Relaxed structures: HfPdAg

A uniaxial stress strained HfPdAg along [110]. Positive strain is tensile. The atoms and the rest of the lattice relaxed, so that the only stress is the imposed one.

HfPdAg (I4mm), relaxed in optPBE-vdW (VASP):
{"group": "I4mm", "cell": {"a": 3.502, "c": 8.816}, "sites": [["Ag", "2a", 0, 0, 0.3256], ["Hf", "2a", 0, 0, 0.0005], ["Pd", "2a", 0, 0, 0.6522]]}

HfPdAg (I4mm), relaxed in vdW-DF2 (SIESTA):
{"group": "I4mm", "cell": {"a": 3.57, "c": 9.113}, "sites": [["Ag", "2a", 0, 0, 0.326], ["Hf", "2a", 0, 0, 0.0021], ["Pd", "2a", 0, 0, 0.6501]]}

HfPdAg (I4mm), -1% uniaxial strain along [110], relaxed in r2SCAN (VASP):
{"group": "Fmm2", "cell": {"a": 4.852, "b": 4.906, "c": 8.776}, "sites": [["Ag", "4a", 0, 0, 0.6749], ["Hf", "4a", 0, 0, 0.9994], ["Pd", "4a", 0, 0, 0.3475]]}

HfPdAg (I4mm), -1% uniaxial strain along [110], relaxed in PBEsol (VASP):
{"group": "Fmm2", "cell": {"a": 4.822, "b": 4.875, "c": 8.685}, "sites": [["Ag", "4a", 0, 0, 0.6751], ["Hf", "4a", 0, 0, 0.0001], ["Pd", "4a", 0, 0, 0.3467]]}

HfPdAg (I4mm), -1% uniaxial strain along [110], relaxed in optPBE-vdW (VASP):
{"group": "Fmm2", "cell": {"a": 4.903, "b": 4.957, "c": 8.853}, "sites": [["Ag", "4a", 0, 0, 0.6745], ["Hf", "4a", 0, 0, 0.9993], ["Pd", "4a", 0, 0, 0.348]]}

HfPdAg (I4mm), -1% uniaxial strain along [110], relaxed in vdW-DF2 (SIESTA):
{"group": "Fmm2", "cell": {"a": 4.998, "b": 5.052, "c": 9.159}, "sites": [["Ag", "4a", 0, 0, 0.6741], ["Hf", "4a", 0, 0, 0.9976], ["Pd", "4a", 0, 0, 0.3501]]}

HfPdAg (I4mm), -0.5% uniaxial strain along [110], relaxed in r2SCAN (VASP):
{"group": "Fmm2", "cell": {"a": 4.877, "b": 4.904, "c": 8.758}, "sites": [["Ag", "4a", 0, 0, 0.6748], ["Hf", "4a", 0, 0, 0.9996], ["Pd", "4a", 0, 0, 0.3474]]}

HfPdAg (I4mm), -0.5% uniaxial strain along [110], relaxed in PBEsol (VASP):
{"group": "Fmm2", "cell": {"a": 4.847, "b": 4.873, "c": 8.667}, "sites": [["Ag", "4a", 0, 0, 0.675], ["Hf", "4a", 0, 0, 0.0002], ["Pd", "4a", 0, 0, 0.3466]]}

HfPdAg (I4mm), -0.5% uniaxial strain along [110], relaxed in optPBE-vdW (VASP):
{"group": "Fmm2", "cell": {"a": 4.928, "b": 4.955, "c": 8.834}, "sites": [["Ag", "4a", 0, 0, 0.6745], ["Hf", "4a", 0, 0, 0.9994], ["Pd", "4a", 0, 0, 0.3479]]}

HfPdAg (I4mm), -0.5% uniaxial strain along [110], relaxed in vdW-DF2 (SIESTA):
{"group": "Fmm2", "cell": {"a": 5.023, "b": 5.05, "c": 9.135}, "sites": [["Ag", "4a", 0, 0, 0.674], ["Hf", "4a", 0, 0, 0.9978], ["Pd", "4a", 0, 0, 0.35]]}

HfPdAg (I4mm), +0.5% uniaxial strain along [110], relaxed in r2SCAN (VASP):
{"group": "Fmm2", "cell": {"a": 4.898, "b": 4.926, "c": 8.723}, "sites": [["Ag", "4a", 0, 0, 0.3253], ["Hf", "4a", 0, 0, 0.0002], ["Pd", "4a", 0, 0, 0.6527]]}

HfPdAg (I4mm), +0.5% uniaxial strain along [110], relaxed in PBEsol (VASP):
{"group": "Fmm2", "cell": {"a": 4.868, "b": 4.895, "c": 8.634}, "sites": [["Ag", "4a", 0, 0, 0.3251], ["Hf", "4a", 0, 0, 0.9996], ["Pd", "4a", 0, 0, 0.6535]]}

HfPdAg (I4mm), +0.5% uniaxial strain along [110], relaxed in optPBE-vdW (VASP):
{"group": "Fmm2", "cell": {"a": 4.95, "b": 4.977, "c": 8.799}, "sites": [["Ag", "4a", 0, 0, 0.3256], ["Hf", "4a", 0, 0, 0.0004], ["Pd", "4a", 0, 0, 0.6522]]}

HfPdAg (I4mm), +0.5% uniaxial strain along [110], relaxed in vdW-DF2 (SIESTA):
{"group": "Fmm2", "cell": {"a": 5.046, "b": 5.074, "c": 9.095}, "sites": [["Ag", "4a", 0, 0, 0.3261], ["Hf", "4a", 0, 0, 0.002], ["Pd", "4a", 0, 0, 0.6502]]}

HfPdAg (I4mm), +1% uniaxial strain along [110], relaxed in r2SCAN (VASP):
{"group": "Fmm2", "cell": {"a": 4.896, "b": 4.95, "c": 8.707}, "sites": [["Ag", "4a", 0, 0, 0.3253], ["Hf", "4a", 0, 0, 0.0001], ["Pd", "4a", 0, 0, 0.6528]]}

HfPdAg (I4mm), +1% uniaxial strain along [110], relaxed in PBEsol (VASP):
{"group": "Fmm2", "cell": {"a": 4.866, "b": 4.92, "c": 8.618}, "sites": [["Ag", "4a", 0, 0, 0.3252], ["Hf", "4a", 0, 0, 0.9995], ["Pd", "4a", 0, 0, 0.6535]]}

HfPdAg (I4mm), +1% uniaxial strain along [110], relaxed in optPBE-vdW (VASP):
{"group": "Fmm2", "cell": {"a": 4.948, "b": 5.002, "c": 8.783}, "sites": [["Ag", "4a", 0, 0, 0.3257], ["Hf", "4a", 0, 0, 0.0002], ["Pd", "4a", 0, 0, 0.6523]]}

HfPdAg (I4mm), +1% uniaxial strain along [110], relaxed in vdW-DF2 (SIESTA):
{"group": "Fmm2", "cell": {"a": 5.045, "b": 5.099, "c": 9.074}, "sites": [["Ag", "4a", 0, 0, 0.3261], ["Hf", "4a", 0, 0, 0.0018], ["Pd", "4a", 0, 0, 0.6503]]}

HfPdAg (I4mm), +1% uniaxial strain along [110], other dimensions held, relaxed in r2SCAN (VASP):
{"group": "Fmm2", "cell": {"a": 4.901, "b": 4.95, "c": 8.74}, "sites": [["Ag", "4a", 0, 0, 0.3253], ["Hf", "4a", 0, 0, 0.0004], ["Pd", "4a", 0, 0, 0.6525]]}

HfPdAg (I4mm), +1% uniaxial strain along [110], other dimensions held, relaxed in PBEsol (VASP):
{"group": "Fmm2", "cell": {"a": 4.871, "b": 4.92, "c": 8.649}, "sites": [["Ag", "4a", 0, 0, 0.3252], ["Hf", "4a", 0, 0, 0.9998], ["Pd", "4a", 0, 0, 0.6532]]}

HfPdAg (I4mm), +1% uniaxial strain along [110], other dimensions held, relaxed in optPBE-vdW (VASP):
{"group": "Fmm2", "cell": {"a": 4.953, "b": 5.002, "c": 8.816}, "sites": [["Ag", "4a", 0, 0, 0.3257], ["Hf", "4a", 0, 0, 0.0005], ["Pd", "4a", 0, 0, 0.652]]}

HfPdAg (I4mm), +1% uniaxial strain along [110], other dimensions held, relaxed in vdW-DF2 (SIESTA):
{"group": "Fmm2", "cell": {"a": 5.048, "b": 5.099, "c": 9.116}, "sites": [["Ag", "4a", 0, 0, 0.3261], ["Hf", "4a", 0, 0, 0.0022], ["Pd", "4a", 0, 0, 0.6499]]}
